Relaxed structures: TiNbGaC

In TiNbGaC, every Ga atom was replaced by Si, Ge or Sn. Each began in the structure of TiNbGaC, and the atoms and the lattice relaxed within its symmetry.

TiNbGaC (P-6m2), relaxed in LDA (VASP):
{"group": "P-6m2", "cell": {"a": 3.053, "c": 13.343}, "sites": [["C", "2i", "2/3", "1/3", 0.2584], ["Ga", "1a", 0, 0, 0], ["Ga", "1d", "1/3", "2/3", 0.5], ["Nb", "2h", "1/3", "2/3", 0.1625], ["Ti", "2g", 0, 0, 0.3413]]}

TiNbGaC (P-6m2), relaxed in rMS-RPBEl (VASP):
{"group": "P-6m2", "cell": {"a": 3.088, "c": 13.582}, "sites": [["C", "2i", "2/3", "1/3", 0.2566], ["Ga", "1a", 0, 0, 0], ["Ga", "1d", "1/3", "2/3", 0.5], ["Nb", "2h", "1/3", "2/3", 0.1627], ["Ti", "2g", 0, 0, 0.3402]]}

TiNbGaC (P-6m2), relaxed in MS2 (GPAW):
{"group": "P-6m2", "cell": {"a": 3.072, "c": 13.514}, "sites": [["C", "2i", "2/3", "1/3", 0.2569], ["Ga", "1a", 0, 0, 0], ["Ga", "1d", "1/3", "2/3", 0.5], ["Nb", "2h", "1/3", "2/3", 0.1619], ["Ti", "2g", 0, 0, 0.3403]]}

TiNbSiC (P-6m2), relaxed in PBEsol (our DFT code):
{"group": "P-6m2", "cell": {"a": 3.073, "c": 12.793}, "sites": [["C", "2i", "2/3", "1/3", 0.256], ["Nb", "2h", "1/3", "2/3", 0.1567], ["Si", "1a", 0, 0, 0], ["Si", "1d", "1/3", "2/3", 0.5], ["Ti", "2g", 0, 0, 0.3452]]}

TiNbSiC (P-6m2), relaxed in LDA (VASP):
{"group": "P-6m2", "cell": {"a": 3.067, "c": 12.717}, "sites": [["C", "2i", "2/3", "1/3", 0.2574], ["Nb", "2h", "1/3", "2/3", 0.1568], ["Si", "1a", 0, 0, 0], ["Si", "1d", "1/3", "2/3", 0.5], ["Ti", "2g", 0, 0, 0.3459]]}

TiNbSiC (P-6m2), relaxed in MS2 (GPAW):
{"group": "P-6m2", "cell": {"a": 3.089, "c": 12.848}, "sites": [["C", "2i", "2/3", "1/3", 0.2556], ["Nb", "2h", "1/3", "2/3", 0.1561], ["Si", "1a", 0, 0, 0], ["Si", "1d", "1/3", "2/3", 0.5], ["Ti", "2g", 0, 0, 0.3449]]}

TiNbSiC (P-6m2), relaxed in HSE06 (our DFT code):
{"group": "P-6m2", "cell": {"a": 3.081, "c": 12.763}, "sites": [["C", "2i", "2/3", "1/3", 0.256], ["Nb", "2h", "1/3", "2/3", 0.1561], ["Si", "1a", 0, 0, 0], ["Si", "1d", "1/3", "2/3", 0.5], ["Ti", "2g", 0, 0, 0.3453]]}

TiNbGeC (P-6m2), relaxed in PBEsol (our DFT code):
{"group": "P-6m2", "cell": {"a": 3.095, "c": 13.017}, "sites": [["C", "2i", "2/3", "1/3", 0.257], ["Ge", "1a", 0, 0, 0], ["Ge", "1d", "1/3", "2/3", 0.5], ["Nb", "2h", "1/3", "2/3", 0.1606], ["Ti", "2g", 0, 0, 0.3427]]}

TiNbGeC (P-6m2), relaxed in LDA (VASP):
{"group": "P-6m2", "cell": {"a": 3.089, "c": 12.93}, "sites": [["C", "2i", "2/3", "1/3", 0.2584], ["Ge", "1a", 0, 0, 0], ["Ge", "1d", "1/3", "2/3", 0.5], ["Nb", "2h", "1/3", "2/3", 0.1607], ["Ti", "2g", 0, 0, 0.3435]]}

TiNbGeC (P-6m2), relaxed in MS2 (GPAW):
{"group": "P-6m2", "cell": {"a": 3.107, "c": 13.027}, "sites": [["C", "2i", "2/3", "1/3", 0.2566], ["Ge", "1a", 0, 0, 0], ["Ge", "1d", "1/3", "2/3", 0.5], ["Nb", "2h", "1/3", "2/3", 0.1593], ["Ti", "2g", 0, 0, 0.3428]]}

TiNbGeC (P-6m2), relaxed in HSE06 (our DFT code):
{"group": "P-6m2", "cell": {"a": 3.106, "c": 12.991}, "sites": [["C", "2i", "2/3", "1/3", 0.2568], ["Ge", "1a", 0, 0, 0], ["Ge", "1d", "1/3", "2/3", 0.5], ["Nb", "2h", "1/3", "2/3", 0.1597], ["Ti", "2g", 0, 0, 0.3421]]}

TiNbSnC (P-6m2), relaxed in LDA (VASP):
{"group": "P-6m2", "cell": {"a": 3.142, "c": 13.802}, "sites": [["C", "2i", "2/3", "1/3", 0.2581], ["Nb", "2h", "1/3", "2/3", 0.168], ["Sn", "1a", 0, 0, 0], ["Sn", "1d", "1/3", "2/3", 0.5], ["Ti", "2g", 0, 0, 0.3356]]}

TiNbSnC (P-6m2), relaxed in rMS-RPBEl (VASP):
{"group": "P-6m2", "cell": {"a": 3.173, "c": 14.003}, "sites": [["C", "2i", "2/3", "1/3", 0.2561], ["Nb", "2h", "1/3", "2/3", 0.1676], ["Sn", "1a", 0, 0, 0], ["Sn", "1d", "1/3", "2/3", 0.5], ["Ti", "2g", 0, 0, 0.3346]]}

TiNbSnC (P-6m2), relaxed in MS2 (GPAW):
{"group": "P-6m2", "cell": {"a": 3.158, "c": 13.938}, "sites": [["C", "2i", "2/3", "1/3", 0.2568], ["Nb", "2h", "1/3", "2/3", 0.1672], ["Sn", "1a", 0, 0, 0], ["Sn", "1d", "1/3", "2/3", 0.5], ["Ti", "2g", 0, 0, 0.335]]}

TiNbSnC (P-6m2), relaxed in HSE06 (our DFT code):
{"group": "P-6m2", "cell": {"a": 3.156, "c": 13.957}, "sites": [["C", "2i", "2/3", "1/3", 0.2574], ["Nb", "2h", "1/3", "2/3", 0.1687], ["Sn", "1a", 0, 0, 0], ["Sn", "1d", "1/3", "2/3", 0.5], ["Ti", "2g", 0, 0, 0.3338]]}

TiNbSiC (P-6m2), held on the lattice of TiNbGaC, relaxed in r2SCAN (our DFT code):
{"group": "P-6m2", "cell": {"a": 3.084, "c": 13.541}, "sites": [["C", "2i", "2/3", "1/3", 0.2559], ["Nb", "2h", "1/3", "2/3", 0.1584], ["Si", "1a", 0, 0, 0], ["Si", "1d", "1/3", "2/3", 0.5], ["Ti", "2g", 0, 0, 0.3426]]}

TiNbSiC (P-6m2), held on the lattice of TiNbGaC, relaxed in PBEsol (our DFT code):
{"group": "P-6m2", "cell": {"a": 3.062, "c": 13.469}, "sites": [["C", "2i", "2/3", "1/3", 0.2558], ["Nb", "2h", "1/3", "2/3", 0.159], ["Si", "1a", 0, 0, 0], ["Si", "1d", "1/3", "2/3", 0.5], ["Ti", "2g", 0, 0, 0.3426]]}

TiNbSiC (P-6m2), held on the lattice of TiNbGaC, relaxed in LDA (VASP):
{"group": "P-6m2", "cell": {"a": 3.053, "c": 13.343}, "sites": [["C", "2i", "2/3", "1/3", 0.2572], ["Nb", "2h", "1/3", "2/3", 0.1589], ["Si", "1a", 0, 0, 0], ["Si", "1d", "1/3", "2/3", 0.5], ["Ti", "2g", 0, 0, 0.3436]]}

TiNbSiC (P-6m2), held on the lattice of TiNbGaC, relaxed in MS2 (GPAW):
{"group": "P-6m2", "cell": {"a": 3.072, "c": 13.514}, "sites": [["C", "2i", "2/3", "1/3", 0.2558], ["Nb", "2h", "1/3", "2/3", 0.1585], ["Si", "1a", 0, 0, 0], ["Si", "1d", "1/3", "2/3", 0.5], ["Ti", "2g", 0, 0, 0.3427]]}

TiNbSiC (P-6m2), held on the lattice of TiNbGaC, relaxed in HSE06 (our DFT code):
{"group": "P-6m2", "cell": {"a": 3.064, "c": 13.594}, "sites": [["C", "2i", "2/3", "1/3", 0.2559], ["Nb", "2h", "1/3", "2/3", 0.1585], ["Si", "1a", 0, 0, 0], ["Si", "1d", "1/3", "2/3", 0.5], ["Ti", "2g", 0, 0, 0.342]]}
